Relaxed structures: HfZrC2

The amount of F in HfZrC2 was varied, by putting it in place of one C atom in cells of 28, 16 and 8 atoms. In each cell the atoms and the lattice relaxed.

F substituting for C in HfZrC2 (R-3m), 7.14% F, relaxed in PBE (VASP):
{"group": "R3", "cell": {"a": 8.775, "c": 16.268}, "sites": [["C", "3a", 0, 0, 0.2512], ["C", "9b", 0.0459, 0.2362, 0.9174], ["C", "9b", 0.0505, 0.2415, 0.4151], ["C", "9b", 0.1423, 0.7116, 0.2519], ["C", "9b", 0.1425, 0.7175, 0.7492], ["F", "3a", 0, 0, 0.7474], ["Hf", "3a", 0, 0, 0.9988], ["Hf", "9b", 0.0501, 0.2535, 0.663], ["Hf", "9b", 0.1417, 0.7099, 0.0009], ["Zr", "3a", 0, 0, 0.5015], ["Zr", "9b", 0.043, 0.2345, 0.1658], ["Zr", "9b", 0.1309, 0.7169, 0.5038]]}

F substituting for C in HfZrC2 (R-3m), 12.5% F, relaxed in PBE (VASP):
{"group": "R3m", "cell": {"a": 6.632, "c": 16.252}, "sites": [["C", "3a", 0, 0, 0.749], ["C", "9b", 0.0002, 0.5001, 0.2512], ["C", "9b", 0.1671, 0.3341, 0.0815], ["F", "3a", 0, 0, 0.2525], ["Hf", "3a", 0, 0, 0.9998], ["Hf", "9b", 0.174, 0.3479, 0.3369], ["Zr", "3a", 0, 0, 0.4998], ["Zr", "9b", 0.0126, 0.5063, 0.4968]]}

F substituting for C in HfZrC2 (R-3m), 25% F, relaxed in PBE (VASP):
8
Lattice="1.6606 2.8762 0 -1.6606 2.8762 0 1.6606 -0.9587 13.004" pbc="T T T"
C 0 3.835 0.955
Zr 0 1.917 2.083
F 1.661 2.876 6.055
Hf 1.661 0.959 7.331
C 0 1.917 8.414
Zr 1.661 2.876 9.931
C 1.661 0.959 11.241
Hf 0 1.917 12.507
